Computed properties of Ta3CP (Cmcm)

This crystal was derived from V3CP (Cmcm) by replacing V by Ta.

Method
The geometry is from r2SCAN (VASP, 520 eV cutoff) under symmetry constraints. Values from the machine-learned potential SevenNet-l3i5 follow a separate relaxation.

Computing times, on virtual CPUs of a shared Intel Xeon server
Method | k-points | One run
r2SCAN (VASP) | 12×12×5 | 4.3 min on 16 CPUs
SevenNet-l3i5 | n/a | under 1 s on 1 CPU
One run is the wall time to compute the 10-atom cell from scratch, at fixed geometry with those k-points, plus any analysis of its bands, orbitals and charges, which differs between methods.

The formation energy's elemental references include diamond-cubic C and orthorhombic P. The density of states is a broadened average over interpolated bands, and can be 20% or more from the value at the Fermi level itself.

Properties
Formation energy (eV/atom): r2SCAN gives −0.757, SevenNet-l3i5 gives −0.766
Volume per atom (Å³): r2SCAN gives 13.92, SevenNet-l3i5 gives 14.25
Bulk modulus (GPa): SevenNet-l3i5 gives 215
Density of states at E_F (states/eV per atom): r2SCAN gives 0.47

It has no band gap in r2SCAN, and the states at the Fermi level are mainly Ta d.

Stability
At 0 K, SevenNet-l3i5 finds no imaginary vibration in a supercell of 80 atoms.

Structure
{"space_group": "Cmcm (No. 63)", "abc_angstrom": [3.314, 10.473, 8.023], "angles": [90, 90, 90], "sites": [["C", "4a", 0, 0, 0], ["P", "4c", 0, 0.2567, 0.25], ["Ta", "4c", 0, 0.0674, 0.75], ["Ta", "8f", 0, 0.6365, 0.0605]]}